Relaxed structures: S

A uniaxial stress strained pure S along [1-100]. Positive strain is tensile. The atoms and the rest of the lattice relaxed, so that the only stress is the imposed one.

S (P3221), -3% uniaxial strain along [1-100], relaxed in PBE+D3(BJ) (Quantum ESPRESSO) (doubtful):
{"group": "C2", "cell": {"a": 7.186, "b": 4.351, "c": 4.433, "beta": 91.05}, "sites": [["S", "2a", 0, 0.1974, 0], ["S", "4c", 0.1013, 0.9013, 0.3349]]}

S (P3221), -1.5% uniaxial strain along [1-100], relaxed in PBE+D3(BJ) (Quantum ESPRESSO) (doubtful):
{"group": "C2", "cell": {"a": 7.299, "b": 4.314, "c": 4.429, "beta": 90.52}, "sites": [["S", "2a", 0, 0.1981, 0], ["S", "4c", 0.1003, 0.901, 0.3341]]}

S (P3221), +1.5% uniaxial strain along [1-100], relaxed in PBE+D3(BJ) (Quantum ESPRESSO) (doubtful):
{"group": "C2", "cell": {"a": 7.522, "b": 4.25, "c": 4.422, "beta": 90.48}, "sites": [["S", "2a", 0, 0.8008, 0], ["S", "4c", 0.0984, 0.0996, 0.6674]]}

S (P3221), +3% uniaxial strain along [1-100], relaxed in PBE+D3(BJ) (Quantum ESPRESSO) (doubtful):
{"group": "C2", "cell": {"a": 7.63, "b": 4.22, "c": 4.42, "beta": 90.93}, "sites": [["S", "2a", 0, 0.8002, 0], ["S", "4c", 0.0974, 0.0999, 0.6681]]}

S (P3221), +3% uniaxial strain along [1-100], other dimensions held, relaxed in PBE+D3(BJ) (Quantum ESPRESSO) (doubtful):
{"group": "C2", "cell": {"a": 7.633, "b": 4.278, "c": 4.426, "beta": 90.0}, "sites": [["S", "2a", 0, 0.8021, 0], ["S", "4c", 0.0968, 0.0989, 0.6661]]}
